Relaxed structures: HfS3

In HfS3, one S atom in 24 (site 2 of 3) was replaced by B or C. All runs used one cell of 32 atoms, in which the atoms and the lattice relaxed.

HfS3 (P21/m), relaxed in r2SCAN+rVV10:
{"group": "P2_1/m", "cell": {"a": 5.105, "b": 3.596, "c": 8.985, "beta": 97.38}, "sites": [["Hf", "2e", 0.2151, 0.25, 0.3453], ["S", "2e", 0.0298, 0.25, 0.8276], ["S", "2e", 0.2623, 0.75, 0.5534], ["S", "2e", 0.3771, 0.75, 0.1698]]}

C substituting for S (site 2 of 3) in HfS3 (P21/m), 1 in 24, relaxed in r2SCAN+rVV10:
32
Lattice="5.0774 7.2565 0.0298 5.0774 -7.2565 0.0298 -3.943 0 -8.9214" pbc="T T T"
S 2.862 -2.725 -7.359
S -2.215 0.911 -7.388
S 0.784 -2.732 -7.335
S 0.766 0.923 -7.33
S 2.845 0.927 -7.35
S 5.861 0.918 -7.306
S 0.766 4.519 -7.33
S 2.845 4.515 -7.35
Hf 1.843 -4.535 -5.779
Hf 1.814 -0.903 -5.816
Hf 6.891 -0.911 -5.786
Hf 1.808 2.721 -5.777
S 4.36 -4.535 -4.859
S -0.736 -0.957 -4.94
S 4.341 -0.858 -4.91
S 4.365 2.721 -4.872
S 1.828 -2.689 -3.966
S 1.82 0.905 -3.927
S 6.905 0.875 -3.936
S 1.82 4.537 -3.927
Hf -0.704 0.781 -3.057
Hf 4.373 -2.595 -3.028
Hf 4.375 0.93 -3.02
Hf 4.375 4.513 -3.02
C 3.761 -4.535 -2.256
S 0.345 -0.984 -1.489
S 5.423 -0.83 -1.459
S 5.483 2.721 -1.528
S 5.234 -4.535 -1.416
S 3.34 -0.894 -1.431
S 8.418 -0.92 -1.401
S 3.395 2.721 -1.436

C substituting for S (site 2 of 3) in HfS3 (P21/m), 1 in 24, relaxed in rVV10:
32
Lattice="5.1242 7.3399 0.0636 5.1242 -7.3399 0.0636 -4.0382 0 -9.0022" pbc="T T T"
S -2.245 0.919 -7.475
S 0.769 -2.765 -7.392
S 2.88 -2.754 -7.412
S 0.754 0.933 -7.386
S 2.864 0.938 -7.407
S 0.754 4.572 -7.386
S 2.864 4.567 -7.407
S 5.893 0.93 -7.329
Hf 1.809 -0.913 -5.854
Hf 1.842 -4.587 -5.816
Hf 6.934 -0.922 -5.79
Hf 1.805 2.752 -5.816
S -0.772 -0.966 -4.975
S 4.378 -4.587 -4.871
S 4.352 -0.869 -4.911
S 4.379 2.752 -4.873
S 1.813 -2.722 -3.979
S 1.803 0.918 -3.939
S 6.937 0.887 -3.915
S 1.803 4.587 -3.939
Hf -0.75 0.793 -3.067
Hf 4.374 -2.628 -3.003
Hf 4.376 0.94 -2.997
Hf 4.376 4.564 -2.997
C 3.758 -4.587 -2.207
S 0.311 -0.995 -1.482
S 5.496 2.752 -1.485
S 5.234 -4.587 -1.353
S 3.32 -0.908 -1.392
S 5.435 -0.84 -1.419
S 3.374 2.752 -1.399
S 8.444 -0.927 -1.328
